Relaxed structures: PdGe

Shear strain was applied to PdGe between [100] and [001]. The strain is the decrease of the right angle between them, in hundredths of a radian. Only the atoms relaxed in the strained cells.

PdGe (Pnma), +1.2% shear strain between [100] and [001], relaxed in PBE (VASP):
{"group": "P2_1/m", "cell": {"a": 5.876, "b": 3.558, "c": 6.347, "beta": 90.69}, "sites": [["Ge", "2e", 0.1862, 0.75, 0.5772], ["Ge", "2e", 0.3144, 0.25, 0.0769], ["Pd", "2e", 0.0037, 0.75, 0.1907], ["Pd", "2e", 0.4965, 0.25, 0.6898]]}

PdGe (Pnma), +2.4% shear strain between [100] and [001], relaxed in PBE (VASP):
{"group": "P2_1/m", "cell": {"a": 5.876, "b": 3.558, "c": 6.348, "beta": 91.38}, "sites": [["Ge", "2e", 0.1864, 0.75, 0.5774], ["Ge", "2e", 0.3148, 0.25, 0.0768], ["Pd", "2e", 0.0039, 0.75, 0.1911], ["Pd", "2e", 0.4966, 0.25, 0.6893]]}

PdGe (Pnma), +3.6% shear strain between [100] and [001], relaxed in PBE (VASP):
{"group": "P2_1/m", "cell": {"a": 5.877, "b": 3.558, "c": 6.348, "beta": 92.06}, "sites": [["Ge", "2e", 0.1865, 0.75, 0.5778], ["Ge", "2e", 0.3153, 0.25, 0.0768], ["Pd", "2e", 0.0041, 0.75, 0.1915], ["Pd", "2e", 0.4967, 0.25, 0.6887]]}
